Computed properties of LiCuIn2S4 (I-4)

LiCuIn2S4 was built from LiCuIn2Se4 (I-4; itself made from CuInSe2 by substitution) by replacing Se by S.

Method
We optimised the atoms and lattice with plane-wave PBE, keeping the symmetry. We then ran the hybrid PBE0+D4 on the result. For comparison we relaxed it with the machine-learned potential PET-OMAD-S.

Computing times, on virtual CPUs of a shared Intel Xeon (Granite Rapids) server
Method | k-points | One run
PBE | 6×6×6 | 66 s on 1 CPU
r2SCAN | 6×6×6 | 61 s on 1 CPU
PBE0+D4 | 4×4×4 | 5.8 min on 1 CPU
PET-OMAD-S | n/a | under 1 s on 1 CPU
One run is the wall time to compute the 8-atom cell from scratch, at fixed geometry with those k-points, plus any analysis of its bands, orbitals and charges, which differs between methods.

The formation energy's elemental references include the S8 molecule.

Structure
The crystal is tetragonal (I-4). Its primitive cell in POSCAR format:
LiCuIn2S4
1.0
-2.8203 2.8203 5.661
2.8203 -2.8203 5.661
2.8203 2.8203 -5.661
Li Cu S In
1 1 4 2
Direct
0 0 0
0.75 0.25 0.5
0.387 0.3598 0.4894
0.8704 0.8975 0.5106
0.6402 0.1296 0.0271
0.1025 0.613 0.9729
0.5 0.5 0
0.25 0.75 0.5

Li has 4 S at 2.44 Å; In has 4 S at 2.51 Å; Cu has 4 S at 2.33 Å.

Stability
At 0 K, PBE finds no imaginary vibration at the zone centre.

Properties
Band gap (eV): PBE gives 0.73, PBE0+D4 gives 2.52
Formation energy (eV/atom): PBE gives −0.724, PET-OMAD-S gives −0.728
Volume per atom (Å³): PBE gives 22.51, PET-OMAD-S gives 21.47
Bulk modulus (GPa): PBE gives 49, PET-OMAD-S gives 54
Harmonic-mean electron mass (m_e): PBE gives 0.153
Harmonic-mean hole mass (m_e): PBE gives 0.47

In PBE the gap is direct; the valence edge is mainly S p and Cu d; the conduction edge is mainly In s, S s and S p.